Relaxed structures: LaPt2Ge2

In LaPt2Ge2, every Ge atom was replaced by Ga, Sn or Pb. Each began in the structure of LaPt2Ge2, and the atoms and the lattice relaxed within its symmetry.

LaPt2Ge2 (P4/nmm), unstable to distortion according to a learned potential, relaxed in r2SCAN (VASP):
{"group": "P4/nmm", "origin": 2, "cell": {"a": 4.413, "c": 9.989}, "sites": [["Ge", "2b", 0.25, 0.75, 0.5], ["Ge", "2c", 0.25, 0.25, 0.1283], ["La", "2c", 0.25, 0.25, 0.7456], ["Pt", "2a", 0.25, 0.75, 0], ["Pt", "2c", 0.25, 0.25, 0.3779]]}

LaPt2Ga2 (P4/nmm), unstable to distortion according to a learned potential, relaxed in PBEsol (VASP):
{"group": "P4/nmm", "origin": 2, "cell": {"a": 4.317, "c": 10.251}, "sites": [["Ga", "2b", 0.25, 0.75, 0.5], ["Ga", "2c", 0.25, 0.25, 0.1284], ["La", "2c", 0.25, 0.25, 0.7468], ["Pt", "2a", 0.25, 0.75, 0], ["Pt", "2c", 0.25, 0.25, 0.3692]]}

LaPt2Sn2 (P4/nmm), unstable to distortion according to a learned potential, relaxed in PBEsol (VASP):
{"group": "P4/nmm", "origin": 2, "cell": {"a": 4.588, "c": 10.562}, "sites": [["La", "2c", 0.25, 0.25, 0.7571], ["Pt", "2a", 0.25, 0.75, 0], ["Pt", "2c", 0.25, 0.25, 0.3725], ["Sn", "2b", 0.25, 0.75, 0.5], ["Sn", "2c", 0.25, 0.25, 0.1277]]}

LaPt2Pb2 (P4/nmm), unstable to distortion according to a learned potential, relaxed in PBEsol (VASP):
{"group": "P4/nmm", "origin": 2, "cell": {"a": 4.714, "c": 10.783}, "sites": [["La", "2c", 0.25, 0.25, 0.7686], ["Pb", "2b", 0.25, 0.75, 0.5], ["Pb", "2c", 0.25, 0.25, 0.1256], ["Pt", "2a", 0.25, 0.75, 0], ["Pt", "2c", 0.25, 0.25, 0.3686]]}

LaPt2Pb2 (P4/nmm), held on the lattice of LaPt2Ge2, relaxed in r2SCAN (VASP):
{"group": "P4/nmm", "origin": 2, "cell": {"a": 4.413, "c": 9.989}, "sites": [["La", "2c", 0.25, 0.25, 0.7541], ["Pb", "2b", 0.25, 0.75, 0.5], ["Pb", "2c", 0.25, 0.25, 0.1283], ["Pt", "2a", 0.25, 0.75, 0], ["Pt", "2c", 0.25, 0.25, 0.371]]}

LaPt2Pb2 (P4/nmm), held on the lattice of LaPt2Ge2, relaxed in PBEsol (VASP):
{"group": "P4/nmm", "origin": 2, "cell": {"a": 4.376, "c": 9.944}, "sites": [["La", "2c", 0.25, 0.25, 0.7538], ["Pb", "2b", 0.25, 0.75, 0.5], ["Pb", "2c", 0.25, 0.25, 0.1288], ["Pt", "2a", 0.25, 0.75, 0], ["Pt", "2c", 0.25, 0.25, 0.3708]]}
